Computed properties of Sn2AuAg4In5 (Cm)

Sn2AuAg4In5 was modelled from Au3Ag4In5 (Cm; itself made from AgIn2 by substitution) by replacing 66.7% of the Au by Sn in an ordered pattern.

The geometry is from r2SCAN (VASP, 450 eV cutoff) under symmetry constraints. Values from PBEsol (VASP) and the machine-learned potential PET-MAD-S 1.6 follow a separate relaxation.

Computing times, on virtual CPUs of a shared server
Method | k-points | One run
r2SCAN (VASP) | 7×7×4 | not given
r2SCAN (GPAW) | 7×7×4 | 10 min on 8 CPUs
PBEsol (VASP) | 7×7×4 | not given
SCAN (VASP) | 7×7×4 | not given
PET-MAD-S 1.6 | n/a | under 1 s on 1 CPU
One run is the wall time to compute the 12-atom cell from scratch, at fixed geometry with those k-points, plus any analysis of its bands, orbitals and charges, which differs between methods.

An atom moved by 0.9 Å as the cell relaxed, so its bonds may not be those that it was built with. The cell's proportions changed by 43% as it relaxed. The density of states is a broadened average over interpolated bands, and can be 20% or more from the value at the Fermi level itself.

{"space_group": "Cm (No. 8)", "abc_angstrom": [9.98, 5.66, 9.516], "angles": [90, 90.03, 90], "sites": [["Ag", "4b", 0.0009, 0.25, 0.9849], ["Ag", "4b", 0.4982, 0.2498, 0.4899], ["In", "2a", 0.4022, 0, 0.7391], ["In", "2a", 0.5965, 0, 0.2441], ["In", "2a", 0.2492, 0, 0.3919], ["In", "2a", 0.9043, 0, 0.243], ["In", "2a", 0.7484, 0, 0.6507], ["Au", "2a", 0.7507, 0, 0.9722], ["Sn", "2a", 0.2522, 0, 0.0723], ["Sn", "2a", 0.0983, 0, 0.7371]]}

Property | r2SCAN | PBEsol | PET-MAD-S 1.6
Formation energy (eV/atom) | 0.011 | −0.036 | 0.003
Volume per atom (Å³) | 22.40 | 21.47 | 22.45
Bulk modulus (GPa) | n/a | n/a | 52
Density of states within 0.4 eV of E_F (states/eV per atom) | 0.38 | 0.39 | n/a

It has no band gap in r2SCAN.

At 0 K, PET-MAD-S 1.6 finds no imaginary vibration in a supercell of 48 atoms.